Relaxed structures: LaMnGe

A uniaxial stress strained LaMnGe along [001]. Positive strain is tensile. The atoms and the rest of the lattice relaxed, so that the only stress is the imposed one.

LaMnGe (P4/nmm), spin-polarized, relaxed in PBEsol (VASP):
{"group": "P4/nmm", "origin": 2, "cell": {"a": 4.065, "c": 7.411}, "sites": [["Ge", "2c", 0.25, 0.25, 0.1889], ["La", "2c", 0.25, 0.25, 0.6764], ["Mn", "2a", 0.25, 0.75, 0]]}

LaMnGe (P4/nmm), spin-polarized, relaxed in BEEF-vdW (VASP):
{"group": "P4/nmm", "origin": 2, "cell": {"a": 4.133, "c": 7.594}, "sites": [["Ge", "2c", 0.25, 0.25, 0.1911], ["La", "2c", 0.25, 0.25, 0.6775], ["Mn", "2a", 0.25, 0.75, 0]]}

LaMnGe (P4/nmm), spin-polarized, relaxed in LDA (our DFT code):
{"group": "P4/nmm", "origin": 2, "cell": {"a": 4.116, "c": 6.977}, "sites": [["Ge", "2c", 0.25, 0.25, 0.1828], ["La", "2c", 0.25, 0.25, 0.6835], ["Mn", "2a", 0.25, 0.75, 0]]}

LaMnGe (P4/nmm), -2% uniaxial strain along [001], spin-polarized, relaxed in PBEsol (VASP):
{"group": "P4/nmm", "origin": 2, "cell": {"a": 4.094, "c": 7.265}, "sites": [["Ge", "2c", 0.25, 0.25, 0.1898], ["La", "2c", 0.25, 0.25, 0.6772], ["Mn", "2a", 0.25, 0.75, 0]]}

LaMnGe (P4/nmm), -2% uniaxial strain along [001], spin-polarized, relaxed in BEEF-vdW (VASP):
{"group": "P4/nmm", "origin": 2, "cell": {"a": 4.159, "c": 7.442}, "sites": [["Ge", "2c", 0.25, 0.25, 0.193], ["La", "2c", 0.25, 0.25, 0.6773], ["Mn", "2a", 0.25, 0.75, 0]]}

LaMnGe (P4/nmm), -2% uniaxial strain along [001], spin-polarized, relaxed in LDA (our DFT code):
{"group": "P4/nmm", "origin": 2, "cell": {"a": 4.142, "c": 6.837}, "sites": [["Ge", "2c", 0.25, 0.25, 0.1824], ["La", "2c", 0.25, 0.25, 0.6838], ["Mn", "2a", 0.25, 0.75, 0]]}

LaMnGe (P4/nmm), -2% uniaxial strain along [001], spin-polarized, relaxed in r2SCAN (our DFT code) (doubtful):
{"group": "P4/nmm", "origin": 2, "cell": {"a": 4.394, "c": 7.102}, "sites": [["Ge", "2c", 0.25, 0.25, 0.2068], ["La", "2c", 0.25, 0.25, 0.6702], ["Mn", "2a", 0.25, 0.75, 0]]}

LaMnGe (P4/nmm), -1% uniaxial strain along [001], spin-polarized, relaxed in PBEsol (VASP):
{"group": "P4/nmm", "origin": 2, "cell": {"a": 4.079, "c": 7.339}, "sites": [["Ge", "2c", 0.25, 0.25, 0.1894], ["La", "2c", 0.25, 0.25, 0.6767], ["Mn", "2a", 0.25, 0.75, 0]]}

LaMnGe (P4/nmm), -1% uniaxial strain along [001], spin-polarized, relaxed in BEEF-vdW (VASP):
{"group": "P4/nmm", "origin": 2, "cell": {"a": 4.146, "c": 7.518}, "sites": [["Ge", "2c", 0.25, 0.25, 0.1921], ["La", "2c", 0.25, 0.25, 0.6774], ["Mn", "2a", 0.25, 0.75, 0]]}

LaMnGe (P4/nmm), -1% uniaxial strain along [001], spin-polarized, relaxed in LDA (our DFT code):
{"group": "P4/nmm", "origin": 2, "cell": {"a": 4.129, "c": 6.907}, "sites": [["Ge", "2c", 0.25, 0.25, 0.1827], ["La", "2c", 0.25, 0.25, 0.6836], ["Mn", "2a", 0.25, 0.75, 0]]}

LaMnGe (P4/nmm), -1% uniaxial strain along [001], spin-polarized, relaxed in r2SCAN (our DFT code) (doubtful):
{"group": "P4/nmm", "origin": 2, "cell": {"a": 4.381, "c": 7.175}, "sites": [["Ge", "2c", 0.25, 0.25, 0.2072], ["La", "2c", 0.25, 0.25, 0.6698], ["Mn", "2a", 0.25, 0.75, 0]]}

LaMnGe (P4/nmm), +1% uniaxial strain along [001], spin-polarized, relaxed in PBEsol (VASP):
{"group": "P4/nmm", "origin": 2, "cell": {"a": 4.051, "c": 7.488}, "sites": [["Ge", "2c", 0.25, 0.25, 0.1881], ["La", "2c", 0.25, 0.25, 0.6765], ["Mn", "2a", 0.25, 0.75, 0]]}

LaMnGe (P4/nmm), +1% uniaxial strain along [001], spin-polarized, relaxed in BEEF-vdW (VASP):
{"group": "P4/nmm", "origin": 2, "cell": {"a": 4.12, "c": 7.67}, "sites": [["Ge", "2c", 0.25, 0.25, 0.1899], ["La", "2c", 0.25, 0.25, 0.6776], ["Mn", "2a", 0.25, 0.75, 0]]}

LaMnGe (P4/nmm), +1% uniaxial strain along [001], spin-polarized, relaxed in LDA (our DFT code):
{"group": "P4/nmm", "origin": 2, "cell": {"a": 4.103, "c": 7.046}, "sites": [["Ge", "2c", 0.25, 0.25, 0.183], ["La", "2c", 0.25, 0.25, 0.6831], ["Mn", "2a", 0.25, 0.75, 0]]}

LaMnGe (P4/nmm), +1% uniaxial strain along [001], spin-polarized, relaxed in r2SCAN (our DFT code) (doubtful):
{"group": "P4/nmm", "origin": 2, "cell": {"a": 4.357, "c": 7.32}, "sites": [["Ge", "2c", 0.25, 0.25, 0.208], ["La", "2c", 0.25, 0.25, 0.669], ["Mn", "2a", 0.25, 0.75, 0]]}

LaMnGe (P4/nmm), +2% uniaxial strain along [001], spin-polarized, relaxed in PBEsol (VASP):
{"group": "P4/nmm", "origin": 2, "cell": {"a": 4.04, "c": 7.562}, "sites": [["Ge", "2c", 0.25, 0.25, 0.187], ["La", "2c", 0.25, 0.25, 0.677], ["Mn", "2a", 0.25, 0.75, 0]]}

LaMnGe (P4/nmm), +2% uniaxial strain along [001], spin-polarized, relaxed in BEEF-vdW (VASP):
{"group": "P4/nmm", "origin": 2, "cell": {"a": 4.109, "c": 7.746}, "sites": [["Ge", "2c", 0.25, 0.25, 0.1886], ["La", "2c", 0.25, 0.25, 0.6779], ["Mn", "2a", 0.25, 0.75, 0]]}

LaMnGe (P4/nmm), +2% uniaxial strain along [001], spin-polarized, relaxed in LDA (our DFT code):
{"group": "P4/nmm", "origin": 2, "cell": {"a": 4.087, "c": 7.116}, "sites": [["Ge", "2c", 0.25, 0.25, 0.1834], ["La", "2c", 0.25, 0.25, 0.6823], ["Mn", "2a", 0.25, 0.75, 0]]}

LaMnGe (P4/nmm), +2% uniaxial strain along [001], spin-polarized, relaxed in r2SCAN (our DFT code) (doubtful):
{"group": "P4/nmm", "origin": 2, "cell": {"a": 4.344, "c": 7.392}, "sites": [["Ge", "2c", 0.25, 0.25, 0.2083], ["La", "2c", 0.25, 0.25, 0.6686], ["Mn", "2a", 0.25, 0.75, 0]]}

LaMnGe (P4/nmm), +2% uniaxial strain along [001], other dimensions held, spin-polarized, relaxed in PBEsol (VASP):
{"group": "P4/nmm", "origin": 2, "cell": {"a": 4.064, "c": 7.562}, "sites": [["Ge", "2c", 0.25, 0.25, 0.1863], ["La", "2c", 0.25, 0.25, 0.6793], ["Mn", "2a", 0.25, 0.75, 0]]}

LaMnGe (P4/nmm), +2% uniaxial strain along [001], other dimensions held, spin-polarized, relaxed in BEEF-vdW (VASP):
{"group": "P4/nmm", "origin": 2, "cell": {"a": 4.133, "c": 7.746}, "sites": [["Ge", "2c", 0.25, 0.25, 0.1882], ["La", "2c", 0.25, 0.25, 0.6795], ["Mn", "2a", 0.25, 0.75, 0]]}

LaMnGe (P4/nmm), +2% uniaxial strain along [001], other dimensions held, spin-polarized, relaxed in LDA (our DFT code):
{"group": "P4/nmm", "origin": 2, "cell": {"a": 4.116, "c": 7.116}, "sites": [["Ge", "2c", 0.25, 0.25, 0.1813], ["La", "2c", 0.25, 0.25, 0.6857], ["Mn", "2a", 0.25, 0.75, 0]]}

LaMnGe (P4/nmm), +2% uniaxial strain along [001], other dimensions held, spin-polarized, relaxed in r2SCAN (our DFT code) (doubtful):
{"group": "P4/nmm", "origin": 2, "cell": {"a": 4.369, "c": 7.392}, "sites": [["Ge", "2c", 0.25, 0.25, 0.2077], ["La", "2c", 0.25, 0.25, 0.6697], ["Mn", "2a", 0.25, 0.75, 0]]}
